Computed properties of Zr2SbS (R3m)

This crystal was derived from Ti2SbS (R3m) by replacing Ti by Zr.

The geometry is from r2SCAN (our DFT code, 500 eV cutoff) under symmetry constraints. Values from the hybrid HSE06 (our DFT code) follow a separate relaxation.

Computing times, on virtual CPUs of a shared AMD EPYC server
Method | k-points | One run
r2SCAN (our DFT code) | 11×11×11 | 67 s on 1 CPU
OFR2 (VASP) | 11×11×11 | not given
r2SCAN+rVV10 (VASP) | 11×11×11 | not given
HSE06 (our DFT code) | 9×9×9 | 90 s on 6 CPUs
HSE12s+SOC (our DFT code) | 9×9×9 | 3.5 min on 16 CPUs
One run is the wall time to compute the 4-atom cell from scratch, at fixed geometry with those k-points, plus any analysis of its bands, orbitals and charges, which differs between methods.

The formation energy's elemental references include the S8 molecule. The plasma energy is the unscreened one, from the bands' slopes on the Fermi surface, which was sampled on a fine grid of its own, and not on the k-mesh. It is not the plasmon's energy, which is shifted by transitions between bands. Among metals that have been measured, Drude fits to optical data mostly come within 10% of such values for simple and noble metals. They are up to about 40% lower for transition metals and their compounds, and lower still for strongly correlated ones. The mean over directions is a root mean square. The resistivity is only the part that phonons cause in a perfect, ordered crystal, by the Boltzmann equation with harmonic phonons and no thermal expansion. In tests, half of 74 compounds measured 1.1 to 2 times r2SCAN's value, or 1.2 to 2.1 times PBEsol's, in part from their defects. A quarter measured more, carbides often several times as much, and a few about a third less than was computed. The mean over directions is the inverse of the mean conductivity, and is near a polycrystal's value. HSE06 tends to make a metal's bands too wide and its moments too large, so a GGA is often nearer to measurement.

Property | Method and value
Formation energy (eV/atom) | r2SCAN gives −1.240, HSE06 gives −1.227
Volume per atom (Å³) | r2SCAN gives 20.91, HSE06 gives 20.54
Resistivity from phonons at 300 K (mean over directions), in μΩ cm | r2SCAN gives 38.0
Drude plasma energy (mean over directions), in eV | r2SCAN gives 4.57

It has no band gap in r2SCAN, and the states at the Fermi level are mainly Zr d. It has none in HSE06 or HSE12s+SOC either.

At 0 K, r2SCAN finds no imaginary vibration in a supercell of 256 atoms.

The crystal is trigonal, R3m (No. 160, hexagonal axes), with a = 3.785 Å, c = 20.230 Å. Its sites are S 3a (0, 0, 0.6025); Zr 3a (0, 0, 0.0025), 3a (0, 0, 0.2008); Sb 3a (0, 0, 0.4339).